Computed properties of MnNi7 (R-3m)

MnNi7 was derived from MnPd7 (Fm-3m) by replacing Pd by Ni.

Method
The geometry is from PBEsol (420 eV cutoff) under symmetry constraints. Values from the machine-learned potential PET-OMat-S and r2SCAN follow a separate relaxation.

Computing times, on virtual CPUs of a shared AMD EPYC server
Method | k-points | One run
PBEsol | 7×7×7 | 85 s on 2 CPUs
r2SCAN | 7×7×7 | 1.8 min on 2 CPUs
PET-OMat-S | n/a | under 1 s on 1 CPU
PBEsol+DMFT (w2dynamics) | 8×8×8 | not given
One run is the wall time to compute the 16-atom cell from scratch, at fixed geometry with those k-points, plus any analysis of its bands, orbitals and charges, which differs between methods. DMFT's k-points and times are for primitive cells, which can have fewer atoms, and one run covers its bands and all the iterations of its loop.

To within 0.02 Å, the relaxed crystal has the higher symmetry Fm-3m. In a test of crystals so near a higher symmetry, about one in twenty had stopped over 1 meV per atom short of its minimum. The formation energy's elemental references include antiferromagnetic fcc Mn. The spins were started antiparallel, and another order may lie lower.

Properties
Formation energy (eV/atom): PBEsol gives −0.006, PET-OMat-S gives −0.059
Spin moment per atom (μB): PBEsol gives 0.36, r2SCAN gives 0.52
Volume per atom (Å³): PBEsol gives 10.58, PET-OMat-S gives 11.04
Bulk modulus (GPa): PBEsol gives 215, PET-OMat-S gives 193

It has no band gap in PBEsol, and the states at the Fermi level are mainly Ni d. Dynamical mean-field theory (PBEsol+DMFT in w2dynamics; U = 6 eV and J = 0.76 eV on Mn d; U = 8.5 eV and J = 0.93 eV on Ni d) describes the paramagnet at 600 K. Such results depend on U and J. The paramagnet is a metal whose carriers scatter off the localised d electrons of Mn, so no mass enhancement is given. It has unscreened d moments of up to 3.5 μB.

Stability
At 0 K, PBEsol finds no imaginary vibration at the zone centre.

Structure
The crystal is trigonal (R-3m). Its primitive cell in extended XYZ format, in Å:
16
Lattice="0 3.4857 3.4857 3.4857 0 3.4857 6.9679 3.4822 -3.4822" pbc="T T T"
Mn 0 0 0
Mn 3.484 3.484 0.002
Ni 3.485 3.485 3.487
Ni 0 1.743 1.743
Ni 1.74 3.482 1.746
Ni 3.482 1.74 1.746
Ni 1.743 0 1.743
Ni 1.743 1.743 3.486
Ni 1.74 1.74 0.004
Ni 6.969 3.483 0.002
Ni 3.484 1.741 -1.741
Ni 8.714 3.486 1.743
Ni 6.972 5.228 1.743
Ni 5.227 3.484 1.745
Ni 5.227 1.741 0.002
Ni 8.714 5.228 3.486